Relaxed structures: Sn3Se2Te

In Sn3Se2Te, every Sn atom was replaced by Zn, Cd or Hg. Each began in the structure of Sn3Se2Te, and the atoms and the lattice relaxed within its symmetry.

Sn3Se2Te (P-3m1), relaxed in WC (SIESTA):
{"group": "P-3m1", "cell": {"a": 4.322, "c": 10.56}, "sites": [["Se", "2d", "1/3", "2/3", 0.84], ["Sn", "1a", 0, 0, 0], ["Sn", "2d", "1/3", "2/3", 0.319], ["Te", "1b", 0, 0, 0.5]]}

Zn3Se2Te (P-3m1), unstable to distortion according to a learned potential, relaxed in PBE (GPAW):
{"group": "P-3m1", "cell": {"a": 3.854, "c": 9.683}, "sites": [["Se", "2d", "1/3", "2/3", 0.8401], ["Te", "1b", 0, 0, 0.5], ["Zn", "1a", 0, 0, 0], ["Zn", "2d", "1/3", "2/3", 0.3127]]}

Zn3Se2Te (P-3m1), unstable to distortion according to a learned potential, relaxed in WC (SIESTA):
{"group": "P-3m1", "cell": {"a": 3.786, "c": 9.481}, "sites": [["Se", "2d", "1/3", "2/3", 0.8408], ["Te", "1b", 0, 0, 0.5], ["Zn", "1a", 0, 0, 0], ["Zn", "2d", "1/3", "2/3", 0.3138]]}

Cd3Se2Te (P-3m1), relaxed in PBE (GPAW):
{"group": "P-3m1", "cell": {"a": 4.116, "c": 10.27}, "sites": [["Cd", "1a", 0, 0, 0], ["Cd", "2d", "1/3", "2/3", 0.3163], ["Se", "2d", "1/3", "2/3", 0.8403], ["Te", "1b", 0, 0, 0.5]]}

Cd3Se2Te (P-3m1), relaxed in WC (SIESTA):
{"group": "P-3m1", "cell": {"a": 4.04, "c": 10.03}, "sites": [["Cd", "1a", 0, 0, 0], ["Cd", "2d", "1/3", "2/3", 0.3169], ["Se", "2d", "1/3", "2/3", 0.8409], ["Te", "1b", 0, 0, 0.5]]}

Hg3Se2Te (P-3m1), unstable to distortion according to a learned potential, relaxed in WC (SIESTA):
{"group": "P-3m1", "cell": {"a": 4.076, "c": 9.86}, "sites": [["Hg", "1a", 0, 0, 0], ["Hg", "2d", "1/3", "2/3", 0.3175], ["Se", "2d", "1/3", "2/3", 0.8399], ["Te", "1b", 0, 0, 0.5]]}

Zn3Se2Te (P-3m1), held on the lattice of Sn3Se2Te, relaxed in r2SCAN (VASP):
{"group": "P-3m1", "cell": {"a": 4.345, "c": 10.598}, "sites": [["Se", "2d", "1/3", "2/3", 0.8391], ["Te", "1b", 0, 0, 0.5], ["Zn", "1a", 0, 0, 0], ["Zn", "2d", "1/3", "2/3", 0.3073]]}

Zn3Se2Te (P-3m1), held on the lattice of Sn3Se2Te, relaxed in PBE (GPAW):
{"group": "P-3m1", "cell": {"a": 4.363, "c": 10.658}, "sites": [["Se", "2d", "1/3", "2/3", 0.8363], ["Te", "1b", 0, 0, 0.5], ["Zn", "1a", 0, 0, 0], ["Zn", "2d", "1/3", "2/3", 0.302]]}

Zn3Se2Te (P-3m1), held on the lattice of Sn3Se2Te, relaxed in WC (SIESTA):
{"group": "P-3m1", "cell": {"a": 4.322, "c": 10.561}, "sites": [["Se", "2d", "1/3", "2/3", 0.8373], ["Te", "1b", 0, 0, 0.5], ["Zn", "1a", 0, 0, 0], ["Zn", "2d", "1/3", "2/3", 0.3089]]}
